Relaxed structures: MnGa4

Biaxial strain was applied to MnGa4 in the (110) plane. Positive strain is tensile. The atoms and the rest of the lattice relaxed, so that the only stress is the imposed one.

MnGa4 (Im-3m), spin-polarized, not the ground state, relaxed in PBEsol (VASP):
{"group": "Im-3m", "cell": {"a": 5.511}, "sites": [["Ga", "8c", 0.25, 0.25, 0.25], ["Mn", "2a", 0, 0, 0]]}

MnGa4 (Im-3m), spin-polarized, not the ground state, relaxed in LDA (GPAW):
{"group": "Im-3m", "cell": {"a": 5.461}, "sites": [["Ga", "8c", 0.25, 0.25, 0.25], ["Mn", "2a", 0, 0, 0]]}

MnGa4 (Im-3m), -1% biaxial strain in the (110) plane, spin-polarized, not the ground state, relaxed in PBEsol (VASP):
{"group": "Fmmm", "cell": {"a": 5.456, "b": 7.717, "c": 7.838}, "sites": [["Ga", "8d", 0.25, 0, 0.25], ["Ga", "8e", 0.25, 0.25, 0], ["Mn", "4a", 0, 0, 0]]}

MnGa4 (Im-3m), -1% biaxial strain in the (110) plane, spin-polarized, not the ground state, relaxed in LDA (GPAW):
{"group": "Fmmm", "cell": {"a": 5.407, "b": 7.647, "c": 7.769}, "sites": [["Ga", "8d", 0.25, 0, 0.25], ["Ga", "8e", 0.25, 0.25, 0], ["Mn", "4a", 0, 0, 0]]}

MnGa4 (Im-3m), -1% biaxial strain in the (110) plane, spin-polarized, not the ground state, relaxed in r2SCAN (our DFT code):
{"group": "Fmmm", "cell": {"a": 5.491, "b": 7.766, "c": 7.888}, "sites": [["Ga", "8d", 0.25, 0, 0.25], ["Ga", "8e", 0.25, 0.25, 0], ["Mn", "4a", 0, 0, 0]]}

MnGa4 (Im-3m), +1% biaxial strain in the (110) plane, spin-polarized, not the ground state, relaxed in PBEsol (VASP):
{"group": "Fmmm", "cell": {"a": 5.567, "b": 7.751, "c": 7.873}, "sites": [["Ga", "8d", 0.25, 0, 0.25], ["Ga", "8e", 0.25, 0.25, 0], ["Mn", "4a", 0, 0, 0]]}

MnGa4 (Im-3m), +1% biaxial strain in the (110) plane, spin-polarized, not the ground state, relaxed in LDA (GPAW):
{"group": "Fmmm", "cell": {"a": 5.516, "b": 7.678, "c": 7.801}, "sites": [["Ga", "8d", 0.25, 0, 0.25], ["Ga", "8e", 0.25, 0.25, 0], ["Mn", "4a", 0, 0, 0]]}

MnGa4 (Im-3m), +1% biaxial strain in the (110) plane, spin-polarized, not the ground state, relaxed in r2SCAN (our DFT code):
{"group": "Fmmm", "cell": {"a": 5.602, "b": 7.801, "c": 7.923}, "sites": [["Ga", "8d", 0.25, 0, 0.25], ["Ga", "8e", 0.25, 0.25, 0], ["Mn", "4a", 0, 0, 0]]}

MnGa4 (Im-3m), +2% biaxial strain in the (110) plane, spin-polarized, not the ground state, relaxed in PBEsol (VASP):
{"group": "Fmmm", "cell": {"a": 5.622, "b": 7.706, "c": 7.95}, "sites": [["Ga", "8d", 0.25, 0, 0.25], ["Ga", "8e", 0.25, 0.25, 0], ["Mn", "4a", 0, 0, 0]]}

MnGa4 (Im-3m), +2% biaxial strain in the (110) plane, spin-polarized, not the ground state, relaxed in LDA (GPAW):
{"group": "Fmmm", "cell": {"a": 5.571, "b": 7.632, "c": 7.879}, "sites": [["Ga", "8d", 0.25, 0, 0.25], ["Ga", "8e", 0.25, 0.25, 0], ["Mn", "4a", 0, 0, 0]]}

MnGa4 (Im-3m), +2% biaxial strain in the (110) plane, spin-polarized, not the ground state, relaxed in r2SCAN (our DFT code):
{"group": "Fmmm", "cell": {"a": 5.658, "b": 7.758, "c": 8.001}, "sites": [["Ga", "8d", 0.25, 0, 0.25], ["Ga", "8e", 0.25, 0.25, 0], ["Mn", "4a", 0, 0, 0]]}

MnGa4 (Im-3m), +2% biaxial strain in the (110) plane, other dimensions held, spin-polarized, not the ground state, relaxed in PBEsol (VASP):
{"group": "Fmmm", "cell": {"a": 5.622, "b": 7.795, "c": 7.95}, "sites": [["Ga", "8d", 0.25, 0, 0.25], ["Ga", "8e", 0.25, 0.25, 0], ["Mn", "4a", 0, 0, 0]]}

MnGa4 (Im-3m), +2% biaxial strain in the (110) plane, other dimensions held, spin-polarized, not the ground state, relaxed in LDA (GPAW):
{"group": "Fmmm", "cell": {"a": 5.571, "b": 7.724, "c": 7.879}, "sites": [["Ga", "8d", 0.25, 0, 0.25], ["Ga", "8e", 0.25, 0.25, 0], ["Mn", "4a", 0, 0, 0]]}

MnGa4 (Im-3m), +2% biaxial strain in the (110) plane, other dimensions held, spin-polarized, not the ground state, relaxed in r2SCAN (our DFT code):
{"group": "Fmmm", "cell": {"a": 5.658, "b": 7.844, "c": 8.001}, "sites": [["Ga", "8d", 0.25, 0, 0.25], ["Ga", "8e", 0.25, 0.25, 0], ["Mn", "4a", 0, 0, 0]]}
